Monoclinic Lu2Bi4O9 from first principles

This crystal was built from La2Bi4O9 (C2) by replacing La by Lu.

Method
VASP relaxed the cell in r2SCAN, with PBE PAW potentials (O, Lu, Bi_d), a 520 eV cutoff, Gaussian smearing of 0.02 eV. That geometry also served for the hybrid HSE06 (VASP). A copy was also relaxed with PBEsol (VASP).

Computing times, on virtual CPUs of a shared Intel Xeon server
Method | k-points | One run
r2SCAN (VASP) | 6×4×6 | not given
r2SCAN (GPAW) | 6×4×6 | 39 min on 8 CPUs
PBEsol (VASP) | 6×4×6 | not given
revTPSS (VASP) | 6×4×6 | not given
HSE06 (VASP) | 3×2×3 | not given
HSE12s (VASP) | 3×2×3 | not given
One run is the wall time to compute the 15-atom cell from scratch, at fixed geometry with those k-points, plus any analysis of its bands, orbitals and charges, which differs between methods.

A machine-learned potential finds that this structure, once disturbed, distorts and gains at least 24 meV per atom. Spin-orbit coupling is left out of the properties listed below, though the crystal holds Bi.

Structure
The crystal is monoclinic (C2/m). Its primitive cell in POSCAR format:
Lu2Bi4O9
1.0
0 3.8612 0
-0.9759 0 6.6335
8.9224 -1.9306 -0.0591
O Lu Bi
9 2 4
Direct
0.9955 0 0
0.1112 0.6926 0.2315
0.8797 0.3074 0.7685
0.6096 0.1999 0.2283
0.3813 0.8001 0.7717
0.6978 0.9111 0.4046
0.2932 0.0889 0.5954
0.202 0.385 0.413
0.789 0.615 0.587
0.2413 0.7527 0.4916
0.7497 0.2473 0.5084
0.578 0.8597 0.165
0.413 0.1403 0.835
0.0826 0.3394 0.1742
0.9084 0.6606 0.8258

Lu has 8 O at 2.29 to 2.47 Å.

Properties
Method | Band gap (eV) | Formation energy (eV/atom) | Volume per atom (Å³) | Harmonic-mean electron mass (m_e)
r2SCAN | 1.38 | −2.097 | 15.22 | 1.083
HSE06 | 1.94 | n/a | n/a | n/a
PBEsol | 1.11 | −2.000 | 15.00 | 1.190

In r2SCAN the gap is nearly direct; the valence edge is mainly O p; the conduction edge is mainly O p and Bi p.

Stability
At 0 K, the machine-learned potential MACE-MPA-0 finds it unstable, with imaginary vibration at the zone centre (down to 27i cm⁻¹).